Relaxed structures: Mg2Sn

Biaxial strain was applied to Mg2Sn in the (001) plane. Positive strain is tensile. The atoms and the rest of the lattice relaxed, so that the only stress is the imposed one.

Mg2Sn (Fm-3m), relaxed in optB88-vdW (SIESTA):
{"group": "Fm-3m", "cell": {"a": 6.797}, "sites": [["Mg", "8c", 0.25, 0.25, 0.25], ["Sn", "4a", 0, 0, 0]]}

Mg2Sn (Fm-3m), -1.5% biaxial strain in the (001) plane, relaxed in PBEsol (our DFT code):
{"group": "I4/mmm", "cell": {"a": 4.699, "c": 6.822}, "sites": [["Mg", "4d", 0, 0.5, 0.25], ["Sn", "2a", 0, 0, 0]]}

Mg2Sn (Fm-3m), -1.5% biaxial strain in the (001) plane, relaxed in r2SCAN (our DFT code):
{"group": "I4/mmm", "cell": {"a": 4.709, "c": 6.821}, "sites": [["Mg", "4d", 0, 0.5, 0.25], ["Sn", "2a", 0, 0, 0]]}

Mg2Sn (Fm-3m), -1.5% biaxial strain in the (001) plane, relaxed in optB88-vdW (SIESTA):
{"group": "I4/mmm", "cell": {"a": 4.735, "c": 6.865}, "sites": [["Mg", "4d", 0, 0.5, 0.25], ["Sn", "2a", 0, 0, 0]]}

Mg2Sn (Fm-3m), +1.5% biaxial strain in the (001) plane, relaxed in PBEsol (our DFT code):
{"group": "I4/mmm", "cell": {"a": 4.842, "c": 6.67}, "sites": [["Mg", "4d", 0, 0.5, 0.25], ["Sn", "2a", 0, 0, 0]]}

Mg2Sn (Fm-3m), +1.5% biaxial strain in the (001) plane, relaxed in r2SCAN (our DFT code):
{"group": "I4/mmm", "cell": {"a": 4.853, "c": 6.702}, "sites": [["Mg", "4d", 0, 0.5, 0.25], ["Sn", "2a", 0, 0, 0]]}

Mg2Sn (Fm-3m), +1.5% biaxial strain in the (001) plane, relaxed in optB88-vdW (SIESTA):
{"group": "I4/mmm", "cell": {"a": 4.879, "c": 6.738}, "sites": [["Mg", "4d", 0, 0.5, 0.25], ["Sn", "2a", 0, 0, 0]]}

Mg2Sn (Fm-3m), +3% biaxial strain in the (001) plane, relaxed in PBEsol (our DFT code):
{"group": "I4/mmm", "cell": {"a": 4.913, "c": 6.595}, "sites": [["Mg", "4d", 0, 0.5, 0.25], ["Sn", "2a", 0, 0, 0]]}

Mg2Sn (Fm-3m), +3% biaxial strain in the (001) plane, relaxed in r2SCAN (our DFT code):
{"group": "I4/mmm", "cell": {"a": 4.924, "c": 6.645}, "sites": [["Mg", "4d", 0, 0.5, 0.25], ["Sn", "2a", 0, 0, 0]]}

Mg2Sn (Fm-3m), +3% biaxial strain in the (001) plane, relaxed in optB88-vdW (SIESTA):
{"group": "I4/mmm", "cell": {"a": 4.951, "c": 6.654}, "sites": [["Mg", "4d", 0, 0.5, 0.25], ["Sn", "2a", 0, 0, 0]]}

Mg2Sn (Fm-3m), +3% biaxial strain in the (001) plane, other dimensions held, relaxed in PBEsol (our DFT code):
{"group": "I4/mmm", "cell": {"a": 4.913, "c": 6.746}, "sites": [["Mg", "4d", 0, 0.5, 0.25], ["Sn", "2a", 0, 0, 0]]}

Mg2Sn (Fm-3m), +3% biaxial strain in the (001) plane, other dimensions held, relaxed in r2SCAN (our DFT code):
{"group": "I4/mmm", "cell": {"a": 4.924, "c": 6.761}, "sites": [["Mg", "4d", 0, 0.5, 0.25], ["Sn", "2a", 0, 0, 0]]}

Mg2Sn (Fm-3m), +3% biaxial strain in the (001) plane, other dimensions held, relaxed in optB88-vdW (SIESTA):
{"group": "I4/mmm", "cell": {"a": 4.951, "c": 6.798}, "sites": [["Mg", "4d", 0, 0.5, 0.25], ["Sn", "2a", 0, 0, 0]]}
